Relaxed structures: Ga2AlAs3

Films of Ga2AlAs3 with (010) faces were cut to different thicknesses. Each has the bulk's composition, and bare surfaces. Indices refer to the conventional cell of the ordered crystal (Imm2). On the cubic axes of the simpler crystal in which Al and Ga aren't told apart, (010) is of the type {110}. The in-plane lattice was held at the bulk's, and all atoms relaxed.

Ga2AlAs3 (Imm2), relaxed in r2SCAN (VASP):
{"group": "Imm2", "cell": {"a": 4.014, "b": 12.031, "c": 5.666}, "sites": [["Al", "2b", 0, 0.5, 0.9992], ["As", "2a", 0, 0, 0.2505], ["As", "4d", 0, 0.3335, 0.25], ["Ga", "4d", 0, 0.1668, 0.0002]]}

The (010) surface of Ga2AlAs3 (Imm2), 6.0 Å film, relaxed in r2SCAN (VASP):
6
Lattice="5.6703 0.0018 0 0.0013 4.0136 0 0 0 17.0252" pbc="T T F"
As 4.268 0.001 6.289
Ga 3.051 2.008 6.893
Al 5.424 0.002 8.513
As 1.204 2.007 8.513
Ga 3.051 2.008 10.132
As 4.268 0.001 10.736

The (010) surface of Ga2AlAs3 (Imm2), 6.0 Å film, relaxed in LDA (CP2K):
6
Lattice="5.6166 0.0016 0 0.0012 3.985 0 0 0 17.0252" pbc="T T F"
As 4.24 0.001 6.296
Ga 3.025 1.994 6.916
Al 5.353 0.002 8.513
As 1.18 1.993 8.513
Ga 3.025 1.994 10.109
As 4.24 0.001 10.729

The (010) surface of Ga2AlAs3 (Imm2), 12.1 Å film, relaxed in r2SCAN (VASP):
12
Lattice="5.6703 0.0018 0 0.0013 4.0136 0 0 0 23.0594" pbc="T T F"
As 4.318 0.001 6.294
Ga 3.156 2.008 6.998
Al 5.564 0.002 8.422
As 1.304 2.007 8.556
As 4.177 0.001 10.482
Ga 2.747 2.008 10.575
Ga 5.582 0.002 12.485
As 1.342 2.007 12.578
As 4.139 0.001 14.503
Al 2.73 2.008 14.637
Ga 0.32 0 16.061
As 1.483 2.007 16.765

The (010) surface of Ga2AlAs3 (Imm2), 12.1 Å film, relaxed in LDA (CP2K):
12
Lattice="5.6166 0.0016 0 0.0012 3.985 0 0 0 23.0594" pbc="T T F"
As 4.288 3.986 6.326
Ga 3.131 1.993 7.045
Al 5.505 0.002 8.445
As 1.286 1.993 8.587
As 4.135 0.001 10.488
Ga 2.721 1.994 10.585
Ga 5.528 0.002 12.475
As 1.327 1.993 12.572
As 4.093 0.001 14.473
Al 2.697 1.994 14.615
Ga 0.322 0 16.015
As 1.479 1.992 16.733

The (010) surface of Ga2AlAs3 (Imm2), 18.1 Å film, relaxed in r2SCAN (VASP):
18
Lattice="5.6703 0.0018 0 0.0013 4.0136 0 0 0 29.0936" pbc="T T F"
As 4.349 0.001 6.305
Ga 3.18 2.008 6.995
Al 5.588 0.002 8.44
As 1.331 2.007 8.556
As 4.21 0.001 10.507
Ga 2.781 2.008 10.566
Ga 5.608 0.002 12.528
As 1.358 2.007 12.555
As 4.197 0.001 14.547
Al 2.789 2.008 14.547
As 1.358 2.007 16.539
Ga 5.608 0.002 16.566
Ga 2.781 2.008 18.528
As 4.21 0.001 18.586
As 1.331 2.007 20.538
Al 5.588 0.002 20.654
Ga 3.18 2.008 22.099
As 4.349 0.001 22.789

The (010) surface of Ga2AlAs3 (Imm2), 18.1 Å film, relaxed in LDA (CP2K):
18
Lattice="5.6166 0.0016 0 0.0012 3.985 0 0 0 29.0936" pbc="T T F"
As 4.32 3.986 6.365
Ga 3.157 1.993 7.072
Al 5.529 0.002 8.49
As 1.312 1.993 8.61
As 4.168 0.001 10.54
Ga 2.754 1.994 10.598
Ga 5.554 0.002 12.543
As 1.342 1.993 12.571
As 4.157 0.001 14.547
Al 2.763 1.994 14.547
As 1.342 1.993 16.522
Ga 5.554 0.002 16.55
Ga 2.754 1.994 18.496
As 4.168 0.001 18.553
As 1.312 1.993 20.483
Al 5.529 0.002 20.604
Ga 3.157 1.993 22.022
As 4.32 3.986 22.728
